Relaxed structures: CuAlSe2

In CuAlSe2, a fraction x of the Al atoms was replaced by In. Every composition used one cell of 12 atoms with 3 of these sites, and the atoms and the lattice relaxed.

CuAlSe2 (C2), relaxed in rVV10 (our DFT code):
{"group": "C2", "cell": {"a": 5.549, "b": 5.548, "c": 5.687, "beta": 90.02}, "sites": [["Al", "2a", 0, 0.5, 0], ["Cu", "2a", 0, 0.0001, 0], ["Se", "4c", 0.2499, 0.75, 0.7263]]}

CuAlSe2 (C2), relaxed in r2SCAN+D3(BJ) (our DFT code):
{"group": "C2", "cell": {"a": 5.461, "b": 5.46, "c": 5.659, "beta": 90.04}, "sites": [["Al", "2a", 0, 0.5002, 0], ["Cu", "2a", 0, 0.9995, 0], ["Se", "4c", 0.2499, 0.2502, 0.2678]]}

CuAlSe2 (C2), relaxed in HSE06+D3(BJ) (our DFT code):
{"group": "C2", "cell": {"a": 5.451, "b": 5.456, "c": 5.347, "beta": 90.11}, "sites": [["Al", "2a", 0, 0.4998, 0], ["Cu", "2a", 0, 0.0004, 0], ["Se", "4c", 0.2492, 0.7499, 0.7189]]}

CuAlSe2 (C2), relaxed in optB88-vdW (SIESTA):
{"group": "C2", "cell": {"a": 5.57, "b": 5.57, "c": 5.715, "beta": 90.0}, "sites": [["Al", "2a", 0, 0.4996, 0], ["Cu", "2a", 0, 0.0008, 0], ["Se", "4c", 0.2493, 0.7498, 0.726]]}

Cu3Al2InSe6 (C2), relaxed in r2SCAN+D3(BJ) (our DFT code):
{"group": "C2", "cell": {"a": 12.509, "b": 5.58, "c": 7.926, "beta": 108.59}, "sites": [["Al", "4c", 0.1703, 0.6662, 0.3411], ["Cu", "2a", 0, 0.6668, 0], ["Cu", "4c", 0.168, 0.1666, 0.3344], ["In", "2a", 0, 0.1675, 0], ["Se", "4c", 0.0017, 0.8962, 0.7271], ["Se", "4c", 0.1605, 0.415, 0.5887], ["Se", "4c", 0.1834, 0.4388, 0.0894]]}

Cu3Al2InSe6 (C2), relaxed in HSE06+D3(BJ) (our DFT code):
{"group": "C2", "cell": {"a": 11.925, "b": 5.583, "c": 7.686, "beta": 105.44}, "sites": [["Al", "4c", 0.17, 0.3324, 0.8413], ["Cu", "2b", 0, 0.3345, 0.5], ["Cu", "4c", 0.1684, 0.8334, 0.8344], ["In", "2b", 0, 0.8346, 0.5], ["Se", "4c", 0.0062, 0.5643, 0.2228], ["Se", "4c", 0.156, 0.0806, 0.0941], ["Se", "4c", 0.1875, 0.1049, 0.584]]}

Cu3Al2InSe6 (C2), relaxed in optB88-vdW (SIESTA):
{"group": "C2", "cell": {"a": 12.662, "b": 5.693, "c": 8.044, "beta": 108.04}, "sites": [["Al", "4c", 0.1706, 0.3327, 0.8418], ["Cu", "2b", 0, 0.3339, 0.5], ["Cu", "4c", 0.1674, 0.8331, 0.8322], ["In", "2b", 0, 0.8343, 0.5], ["Se", "4c", 0.0032, 0.5613, 0.2239], ["Se", "4c", 0.1586, 0.0812, 0.0904], ["Se", "4c", 0.1859, 0.1075, 0.5879]]}

Cu3AlIn2Se6 (C2), relaxed in r2SCAN+D3(BJ) (our DFT code):
{"group": "C2", "cell": {"a": 12.47, "b": 5.696, "c": 7.98, "beta": 106.9}, "sites": [["Al", "2a", 0, 0.1653, 0], ["Cu", "2a", 0, 0.6655, 0], ["Cu", "4c", 0.1639, 0.1675, 0.3281], ["In", "4c", 0.1647, 0.6671, 0.3254], ["Se", "4c", 0.016, 0.9344, 0.755], ["Se", "4c", 0.1534, 0.4197, 0.5943], ["Se", "4c", 0.169, 0.396, 0.0594]]}

Cu3AlIn2Se6 (C2), relaxed in HSE06+D3(BJ) (our DFT code):
{"group": "C2", "cell": {"a": 11.85, "b": 5.712, "c": 7.729, "beta": 103.43}, "sites": [["Al", "2a", 0, 0.1643, 0], ["Cu", "2a", 0, 0.6654, 0], ["Cu", "4c", 0.1645, 0.1681, 0.3301], ["In", "4c", 0.1652, 0.6672, 0.3247], ["Se", "4c", 0.0202, 0.9332, 0.749], ["Se", "4c", 0.1488, 0.4209, 0.5993], ["Se", "4c", 0.1738, 0.3958, 0.0546]]}

CuInSe2 (C2), relaxed in rVV10 (our DFT code):
{"group": "C2", "cell": {"a": 5.944, "b": 5.93, "c": 5.5, "beta": 90.21}, "sites": [["Cu", "2a", 0, 0.9946, 0], ["In", "2a", 0, 0.5046, 0], ["Se", "4c", 0.2451, 0.2504, 0.2979]]}
